PdPtNi6Si8 (Pm)

This crystal was derived from CoPtNi6Si8 (Pm; itself made from NiSi by substitution) by replacing Co by Pd.

Method
PBEsol: plane-wave DFT, gave the structure
MACE-MPA-0: machine-learned potential, relaxed for itself

Computing times, on virtual CPUs of a shared Intel Xeon (Granite Rapids) server
Method | k-points | One run
PBEsol | 6×9×3 | 4.7 min on 1 CPU
MACE-MPA-0 | n/a | under 1 s on 1 CPU
One run is the wall time to compute the 16-atom cell from scratch, at fixed geometry with those k-points, plus any analysis of its bands, orbitals and charges, which differs between methods.

The density of states is a broadened average over interpolated bands, and can be 20% or more from the value at the Fermi level itself. The properties listed below are for a state with no moment on Ni.

Structure
The crystal is monoclinic (Pm). Its primitive cell in fractional coordinates:
a, b, c = 5.255, 3.366, 11.367 Å; α, β, γ = 90°, 90°, 90°
Si 0.8149 0.5 0.2987
Si 0.1921 0 0.2167
Si 0.3154 0.5 0.4527
Si 0.6631 0 0.0368
Si 0.8246 0.5 0.7956
Si 0.1617 0 0.7125
Si 0.324 0.5 0.952
Si 0.6928 0 0.5342
Pd 0.4922 0.5 0.6566
Ni 0.5138 0 0.3455
Ni 0.4959 0.5 0.1586
Ni 0.014 0 0.4046
Ni 0.5037 0 0.8459
Ni 0.0033 0 0.904
Ni 0.994 0.5 0.5914
Pt 0.9945 0.5 0.0942

Stability
At 0 K, MACE-MPA-0 finds no imaginary vibration in a supercell of 64 atoms.

Properties
Property | PBEsol | MACE-MPA-0
Formation energy (eV/atom) | −0.599 | −0.520
Volume per atom (Å³) | 12.57 | 12.85
Bulk modulus (GPa) | n/a | 161
Density of states within 0.4 eV of E_F (states/eV per atom) | 0.27 | n/a

It has no band gap in PBEsol, and the states at the Fermi level are mainly Ni d and Si p. The tight-binding model GFN1-xTB disagrees on the volume per atom, giving 14.47 Å³.